Relaxed structures: MoSi2

In MoSi2, one Mo atom in 9 was replaced by Al or Ga. All runs used one cell of 27 atoms, in which the atoms and the lattice relaxed.

MoSi2 (P6222), relaxed in r2SCAN+D3(BJ)-ATM+SOC:
{"group": "P6_222", "cell": {"a": 4.568, "c": 6.559}, "sites": [["Mo", "3c", 0, 0.5, "2/3"], ["Si", "6i", 0.1638, 0.3277, 0]]}

Al substituting for Mo in MoSi2 (P6222), 1 in 9, relaxed in r2SCAN:
27
Lattice="-6.8906 -4.0065 -0.0056 0 -8.013 0 -2.2915 4.0065 6.5498" pbc="T T T"
Si -4.588 -6.698 0.013
Si 0 -6.75 0
Si -2.291 -5.314 0.01
Mo -4.578 -4.007 0.002
Al 0 -3.988 0
Si 0 -1.25 0
Si -5.708 -7.339 2.161
Mo -3.428 -6.013 2.223
Si -5.766 -4.655 2.184
Si -1.164 -4.697 2.165
Si -3.407 -3.355 2.186
Mo -5.767 -2.006 2.17
Mo -1.132 -2.003 2.157
Si -3.476 -0.656 2.185
Si -1.136 0.652 2.195
Si -8.046 -7.361 4.349
Mo -5.754 -6.013 4.321
Si -8.018 -4.697 4.38
Si -3.417 -4.655 4.36
Si -5.775 -3.355 4.358
Mo -8.05 -2.003 4.388
Mo -3.415 -2.006 4.374
Si -5.706 -0.656 4.359
Si -3.474 0.674 4.383
Si -6.891 -5.314 6.534
Mo -4.604 -4.007 6.542
Si -4.594 1.315 6.531

Al substituting for Mo in MoSi2 (P6222), 1 in 9, relaxed in PBEsol:
27
Lattice="-6.8746 -4.0013 -0.0045 0 -8.0025 0 -2.2872 4.0013 6.5433" pbc="T T T"
Si -4.576 -6.683 0.013
Si 0 -6.741 0
Si -2.288 -5.314 0.011
Mo -4.567 -4.001 0.002
Al 0 -3.986 0
Si 0 -1.251 0
Si -5.699 -7.33 2.162
Mo -3.422 -6.004 2.221
Si -1.159 -4.689 2.166
Si -5.749 -4.65 2.183
Si -3.401 -3.35 2.184
Mo -5.752 -2.005 2.169
Mo -1.13 -1.997 2.157
Si -3.468 -0.656 2.184
Si -1.136 0.652 2.193
Si -8.026 -7.35 4.346
Mo -5.74 -6.004 4.317
Si -8.003 -4.689 4.372
Si -3.412 -4.65 4.356
Si -5.76 -3.35 4.355
Mo -8.031 -1.997 4.381
Mo -3.41 -2.005 4.37
Si -5.694 -0.656 4.355
Si -3.463 0.672 4.377
Si -6.874 -5.314 6.528
Mo -4.595 -4.001 6.537
Si -4.586 1.32 6.526

Al substituting for Mo in MoSi2 (P6222), 1 in 9, relaxed in r2SCAN+D3(BJ)-ATM+SOC:
27
Lattice="-6.8663 -3.9915 -0.005 0 -7.983 0 -2.284 3.9915 6.5305" pbc="T T T"
Si -4.574 -6.675 0.013
Si 0 -6.723 0
Si -2.282 -5.293 0.011
Mo -4.562 -3.992 0.001
Al 0 -3.975 0
Si 0 -1.249 0
Si -5.689 -7.313 2.154
Mo -3.417 -5.99 2.215
Si -1.16 -4.677 2.157
Si -5.745 -4.638 2.178
Si -3.396 -3.343 2.179
Mo -5.745 -1.998 2.163
Mo -1.129 -1.996 2.151
Si -3.464 -0.653 2.179
Si -1.132 0.65 2.188
Si -8.019 -7.333 4.338
Mo -5.733 -5.99 4.31
Si -3.405 -4.638 4.348
Si -5.754 -3.343 4.346
Si -5.686 -0.653 4.346
Si -7.991 -4.677 4.368
Mo -8.021 -1.996 4.374
Mo -3.405 -1.998 4.362
Si -3.462 0.67 4.372
Si -6.868 -5.293 6.515
Mo -4.588 -3.992 6.524
Si -4.576 1.308 6.512

Al substituting for Mo in MoSi2 (P6222), 1 in 9, relaxed in HSE06:
27
Lattice="-6.8704 -3.9988 -0.0078 0 -7.9975 0 -2.2827 3.9988 6.5252" pbc="T T T"
Si -4.571 -6.682 0.012
Si 0 -6.739 0
Si -2.283 -5.303 0.01
Mo -4.562 -3.999 0.002
Al 0 -3.966 0
Si 0 -1.237 0
Mo -1.127 -2 2.146
Si -5.689 -7.323 2.157
Mo -3.415 -6.002 2.214
Si -1.155 -4.694 2.16
Si -5.747 -4.649 2.176
Si -3.394 -3.35 2.177
Mo -5.751 -2.004 2.163
Si -3.465 -0.658 2.175
Si -1.134 0.651 2.188
Si -8.019 -7.346 4.329
Mo -5.738 -6.002 4.303
Si -3.407 -4.649 4.341
Si -5.759 -3.35 4.341
Si -5.688 -0.658 4.342
Si -7.998 -4.694 4.357
Mo -8.026 -2 4.371
Mo -3.402 -2.004 4.354
Si -3.465 0.675 4.361
Si -6.87 -5.303 6.507
Mo -4.591 -3.999 6.516
Si -4.582 1.315 6.505

Ga substituting for Mo in MoSi2 (P6222), 1 in 9, relaxed in r2SCAN:
27
Lattice="-6.8855 -4.034 -0.069 0 -8.068 0 -2.2293 4.034 6.5402" pbc="T T T"
Si -4.639 -9.377 -0.032
Si -4.502 -6.692 -0.021
Si 0 -6.709 0
Mo -4.56 -4.053 -0.032
Ga 0 -3.641 0
Si 0 -1.112 0
Si -5.648 -7.437 2.139
Si -1.074 -4.778 2.128
Si -5.745 -4.716 2.142
Mo -1.103 -2.041 2.13
Si -3.447 -0.704 2.148
Mo -3.373 -6.078 2.202
Si -3.362 -3.425 2.156
Mo -5.738 -2.068 2.157
Si -1.112 0.624 2.201
Si -8.003 -7.444 4.27
Mo -5.742 -6.078 4.269
Si -8.04 -4.778 4.343
Si -3.37 -4.716 4.33
Si -5.753 -3.425 4.315
Mo -3.376 -2.068 4.315
Mo -8.012 -2.041 4.341
Si -5.667 -0.704 4.323
Si -3.466 0.631 4.333
Mo -4.555 -4.053 6.503
Si -4.476 -1.309 6.504
Si -4.612 1.376 6.492

Ga substituting for Mo in MoSi2 (P6222), 1 in 9, relaxed in PBEsol:
27
Lattice="-6.8761 -4.024 -0.0762 0 -8.0479 0 -2.2193 4.024 6.527" pbc="T T T"
Si -4.623 -9.353 -0.034
Si -4.501 -6.67 -0.023
Si 0 -6.69 0
Mo -4.557 -4.039 -0.038
Ga 0 -3.675 0
Si 0 -1.124 0
Si -5.64 -7.416 2.129
Si -1.069 -4.76 2.132
Si -5.731 -4.705 2.13
Si -3.357 -3.414 2.146
Mo -5.726 -2.063 2.147
Mo -1.098 -2.036 2.128
Si -3.437 -0.701 2.143
Mo -3.363 -6.058 2.194
Si -1.109 0.624 2.196
Si -7.986 -7.424 4.255
Mo -5.732 -6.058 4.257
Si -8.026 -4.76 4.319
Si -3.364 -4.705 4.32
Si -5.738 -3.414 4.304
Mo -3.369 -2.063 4.304
Mo -7.998 -2.036 4.323
Si -5.659 -0.701 4.308
Si -3.455 0.632 4.322
Mo -4.538 -4.039 6.489
Si -4.473 -1.305 6.484
Si -4.594 1.378 6.473

Ga substituting for Mo in MoSi2 (P6222), 1 in 9, relaxed in r2SCAN+D3(BJ)-ATM+SOC:
27
Lattice="-6.8577 -4.0183 -0.0658 0 -8.0365 0 -2.2232 4.0183 6.5223" pbc="T T T"
Si -4.622 -9.339 -0.032
Si -4.489 -6.666 -0.021
Si 0 -6.678 0
Mo -4.541 -4.035 -0.031
Ga 0 -3.631 0
Si 0 -1.108 0
Si -5.63 -7.41 2.135
Si -1.072 -4.757 2.121
Si -5.72 -4.699 2.138
Mo -1.1 -2.032 2.127
Si -3.435 -0.701 2.143
Mo -3.365 -6.055 2.194
Si -3.35 -3.412 2.151
Mo -5.714 -2.06 2.152
Si -1.107 0.621 2.194
Si -7.973 -7.416 4.262
Mo -5.716 -6.055 4.262
Si -8.009 -4.757 4.335
Si -3.361 -4.699 4.318
Si -5.731 -3.412 4.305
Mo -3.367 -2.06 4.304
Mo -7.981 -2.032 4.329
Si -5.645 -0.701 4.313
Si -3.451 0.627 4.322
Mo -4.54 -4.035 6.488
Si -4.459 -1.303 6.489
Si -4.592 1.371 6.477

Ga substituting for Mo in MoSi2 (P6222), 1 in 9, relaxed in HSE06:
27
Lattice="-6.8779 -4.0232 -0.0842 0 -8.0464 0 -2.2121 4.0232 6.5092" pbc="T T T"
Si -4.626 -9.335 -0.034
Si -4.494 -6.674 -0.021
Si 0 -6.714 0
Mo -4.555 -4.044 -0.039
Ga 0 -3.669 0
Si 0 -1.124 0
Si -5.626 -7.407 2.122
Si -1.062 -4.762 2.133
Si -5.739 -4.705 2.117
Si -3.353 -3.414 2.139
Mo -5.728 -2.063 2.131
Mo -1.094 -2.038 2.113
Si -3.432 -0.706 2.136
Mo -3.348 -6.054 2.184
Si -1.108 0.631 2.193
Si -7.982 -7.415 4.232
Mo -5.742 -6.054 4.241
Si -8.028 -4.762 4.292
Si -3.351 -4.705 4.308
Si -5.737 -3.414 4.286
Mo -3.362 -2.063 4.294
Mo -7.996 -2.038 4.312
Si -5.658 -0.706 4.289
Si -3.464 0.639 4.303
Si -4.595 1.372 6.446
Mo -4.535 -4.044 6.464
Si -4.464 -1.288 6.459
